Relaxed structures: Ga2AlAs2Sb

Biaxial strain was applied to Ga2AlAs2Sb in the (001) plane. Positive strain is tensile. Indices refer to the conventional cell of the ordered crystal (I-4m2). The atoms and the rest of the lattice relaxed, so that the only stress is the imposed one.

Ga2AlAs2Sb (I-4m2), -0.5% biaxial strain in the (001) plane, relaxed in PBE (GPAW):
{"group": "I-4m2", "cell": {"a": 4.164, "c": 17.707}, "sites": [["Al", "2b", 0, 0, 0.5], ["As", "4f", 0, 0.5, 0.0784], ["Ga", "4e", 0, 0, 0.1589], ["Sb", "2d", 0, 0.5, 0.75]]}

Ga2AlAs2Sb (I-4m2), +0.5% biaxial strain in the (001) plane, relaxed in PBE (GPAW):
{"group": "I-4m2", "cell": {"a": 4.206, "c": 17.544}, "sites": [["Al", "2b", 0, 0, 0.5], ["As", "4f", 0, 0.5, 0.0782], ["Ga", "4e", 0, 0, 0.1588], ["Sb", "2d", 0, 0.5, 0.75]]}

Ga2AlAs2Sb (I-4m2), +1% biaxial strain in the (001) plane, relaxed in PBE (GPAW):
{"group": "I-4m2", "cell": {"a": 4.227, "c": 17.463}, "sites": [["Al", "2b", 0, 0, 0.5], ["As", "4f", 0, 0.5, 0.0781], ["Ga", "4e", 0, 0, 0.1588], ["Sb", "2d", 0, 0.5, 0.75]]}

Ga2AlAs2Sb (I-4m2), +1% biaxial strain in the (001) plane, other dimensions held, relaxed in PBE (GPAW):
{"group": "I-4m2", "cell": {"a": 4.227, "c": 17.626}, "sites": [["Al", "2b", 0, 0, 0.5], ["As", "4f", 0, 0.5, 0.0782], ["Ga", "4e", 0, 0, 0.1589], ["Sb", "2d", 0, 0.5, 0.75]]}
